Relaxed structures: MoC

A uniaxial stress strained MoC along [11-20]. Positive strain is tensile. The atoms and the rest of the lattice relaxed, so that the only stress is the imposed one.

MoC (P-6m2), -1.5% uniaxial strain along [11-20], relaxed in PBEsol (our DFT code):
{"group": "Amm2", "cell": {"a": 2.812, "b": 2.848, "c": 5.03}, "sites": [["C", "2b", 0.5, 0, 0.6674], ["Mo", "2a", 0, 0, 0.9993]]}

MoC (P-6m2), -1.5% uniaxial strain along [11-20], relaxed in PBE (VASP):
{"group": "Amm2", "cell": {"a": 2.83, "b": 2.871, "c": 5.071}, "sites": [["C", "2b", 0.5, 0, 0.6673], ["Mo", "2a", 0, 0, 0.9993]]}

MoC (P-6m2), -0.75% uniaxial strain along [11-20], relaxed in PBEsol (our DFT code):
{"group": "Amm2", "cell": {"a": 2.809, "b": 2.87, "c": 5.019}, "sites": [["C", "2b", 0.5, 0, 0.667], ["Mo", "2a", 0, 0, 0.9997]]}

MoC (P-6m2), -0.75% uniaxial strain along [11-20], relaxed in PBE (VASP):
{"group": "Amm2", "cell": {"a": 2.827, "b": 2.893, "c": 5.06}, "sites": [["C", "2b", 0.5, 0, 0.667], ["Mo", "2a", 0, 0, 0.9997]]}

MoC (P-6m2), +0.75% uniaxial strain along [11-20], relaxed in PBEsol (our DFT code):
{"group": "Amm2", "cell": {"a": 2.803, "b": 2.913, "c": 4.997}, "sites": [["C", "2b", 0.5, 0, 0.3337], ["Mo", "2a", 0, 0, 0.9996]]}

MoC (P-6m2), +0.75% uniaxial strain along [11-20], relaxed in PBE (VASP):
{"group": "Amm2", "cell": {"a": 2.821, "b": 2.937, "c": 5.038}, "sites": [["C", "2b", 0.5, 0, 0.3337], ["Mo", "2a", 0, 0, 0.9997]]}

MoC (P-6m2), +1.5% uniaxial strain along [11-20], relaxed in PBEsol (our DFT code):
{"group": "Amm2", "cell": {"a": 2.8, "b": 2.935, "c": 4.985}, "sites": [["C", "2b", 0.5, 0, 0.3341], ["Mo", "2a", 0, 0, 0.9993]]}

MoC (P-6m2), +1.5% uniaxial strain along [11-20], relaxed in PBE (VASP):
{"group": "Amm2", "cell": {"a": 2.818, "b": 2.959, "c": 5.027}, "sites": [["C", "2b", 0.5, 0, 0.334], ["Mo", "2a", 0, 0, 0.9993]]}

MoC (P-6m2), +1.5% uniaxial strain along [11-20], relaxed in r2SCAN (our DFT code):
{"group": "Amm2", "cell": {"a": 2.812, "b": 2.955, "c": 5.02}, "sites": [["C", "2b", 0.5, 0, 0.334], ["Mo", "2a", 0, 0, 0.9993]]}

MoC (P-6m2), +1.5% uniaxial strain along [11-20], other dimensions held, relaxed in PBEsol (our DFT code):
{"group": "Amm2", "cell": {"a": 2.806, "b": 2.935, "c": 5.008}, "sites": [["C", "2b", 0.5, 0, 0.3339], ["Mo", "2a", 0, 0, 0.9995]]}

MoC (P-6m2), +1.5% uniaxial strain along [11-20], other dimensions held, relaxed in PBE (VASP):
{"group": "Amm2", "cell": {"a": 2.824, "b": 2.959, "c": 5.049}, "sites": [["C", "2b", 0.5, 0, 0.3338], ["Mo", "2a", 0, 0, 0.9995]]}
